Relaxed structures: Hf2S

In Hf2S, one S atom in 8 was replaced by Cl, Se or Br. All runs used one cell of 24 atoms, in which the atoms and the lattice relaxed.

Cl substituting for S in Hf2S (P63/mmc), 1 in 8, relaxed in PBE (GPAW):
{"group": "P-6m2", "cell": {"a": 6.748, "c": 11.917}, "sites": [["Cl", "1b", 0, 0, 0.5], ["Hf", "2h", "1/3", "2/3", 0.3509], ["Hf", "2i", "2/3", "1/3", 0.1466], ["Hf", "6n", 0.1668, 0.3337, 0.1494], ["Hf", "6n", 0.34, 0.17, 0.3467], ["S", "1a", 0, 0, 0], ["S", "3j", 0.0021, 0.5011, 0], ["S", "3k", 0.501, 0.0019, 0.5]]}

Se substituting for S in Hf2S (P63/mmc), 1 in 8, relaxed in PBE (GPAW):
{"group": "P-6m2", "cell": {"a": 6.788, "c": 11.887}, "sites": [["Hf", "2h", "1/3", "2/3", 0.3505], ["Hf", "2i", "2/3", "1/3", 0.1473], ["Hf", "6n", 0.1668, 0.3336, 0.1497], ["Hf", "6n", 0.3397, 0.1698, 0.3467], ["S", "1a", 0, 0, 0], ["S", "3j", 0.0017, 0.5009, 0], ["S", "3k", 0.5008, 0.0016, 0.5], ["Se", "1b", 0, 0, 0.5]]}

Br substituting for S in Hf2S (P63/mmc), 1 in 8, relaxed in PBE (GPAW):
{"group": "P-6m2", "cell": {"a": 6.764, "c": 11.979}, "sites": [["Br", "1b", 0, 0, 0.5], ["Hf", "2h", "1/3", "2/3", 0.3507], ["Hf", "2i", "2/3", "1/3", 0.1446], ["Hf", "6n", 0.1669, 0.3338, 0.1493], ["Hf", "6n", 0.3457, 0.1728, 0.3437], ["S", "1a", 0, 0, 0], ["S", "3j", 0.0036, 0.5018, 0], ["S", "3k", 0.5014, 0.0028, 0.5]]}
